Monoclinic Co3CuAl4 from first principles

The starting structure is that of Al (Fm-3m), with 1/8 of the Al replaced by Cu and 3/8 of the Al replaced by Co in one ordered arrangement.

The geometry is from r2SCAN (VASP, 500 eV cutoff) under symmetry constraints. Values from PBEsol (GPAW), the machine-learned potential PET-OMat-S and mBEEF (VASP) follow a separate relaxation.

Computing times, on virtual CPUs of a shared Intel Xeon server
Method | k-points | One run
r2SCAN (VASP) | 10×14×5 | not given
r2SCAN (GPAW) | 10×14×5 | 4.8 min on 8 CPUs
PBEsol (GPAW) | 10×14×5 | 2.5 min on 8 CPUs
LAK (VASP) | 10×14×5 | not given
mBEEF (VASP) | 10×14×5 | not given
PET-OMat-S | n/a | under 1 s on 1 CPU
PBEsol+DMFT (w2dynamics) | 12×8×4 | not given
One run is the wall time to compute the 8-atom cell from scratch, at fixed geometry with those k-points, plus any analysis of its bands, orbitals and charges, which differs between methods. DMFT's k-points and times are for primitive cells, which can have fewer atoms, and one run covers its bands and all the iterations of its loop.

The properties listed below are for a state with no moment on Co. mBEEF is a meta-GGA that was fitted to molecules, solids and adsorption together. The density of states is a broadened average over interpolated bands, and can be 20% or more from the value at the Fermi level itself. The k-mesh alone can make changes of about 3% in the density of states, so its trend here is hardly resolved.

The crystal is monoclinic (P2/m). Its primitive cell in POSCAR format:
Co3CuAl4
1.0
-0.5837 0 -4.0166
0 -2.8012 0
-7.8321 0 4.0706
Al Co Cu
4 3 1
Direct
0.6545 0 0.733
0.3455 0 0.267
0 0.5 0
0 0 0.5
0.5 0.5 0.5
0.1608 0.5 0.7448
0.8392 0.5 0.2552
0.5 0 0

Property | Method and value
Formation energy (eV/atom) | r2SCAN gives −0.358, PBEsol gives −0.404, PET-OMat-S gives −0.404, mBEEF gives −0.461
Volume per atom (Å³) | r2SCAN gives 11.85, PBEsol gives 11.94, PET-OMat-S gives 12.22, mBEEF gives 11.77
Bulk modulus (GPa) | PET-OMat-S gives 149
Density of states at E_F (states/eV per atom) | r2SCAN gives 0.50, PBEsol gives 0.56, mBEEF gives 0.48

It has no band gap in r2SCAN, and the states at the Fermi level are mainly Co d. The hybrid HSE06 in the program VASP has no result, as it failed a test of convergence. The force field EAM has no result, as it relaxes the parent to another structure. Dynamical mean-field theory (PBEsol+DMFT in w2dynamics; U = 7.3 eV and J = 0.88 eV on Co d) describes the paramagnet at 600 K. Such results depend on U and J. The paramagnet is a Fermi liquid. It has a mass enhancement of 1.4 and no large unscreened d moment.

At 0 K, PET-OMat-S finds no imaginary vibration in a supercell of 64 atoms.